Relaxed structures: LaC2

In LaC2, every C atom was replaced by Si, Ge or I. Each began in the structure of LaC2, and the atoms and the lattice relaxed within its symmetry.

LaGe2 (I4/mmm), unstable to distortion according to a learned potential, relaxed in r2SCAN:
{"group": "I4/mmm", "cell": {"a": 4.426, "c": 8.331}, "sites": [["Ge", "4e", 0, 0, 0.3611], ["La", "2a", 0, 0, 0]]}
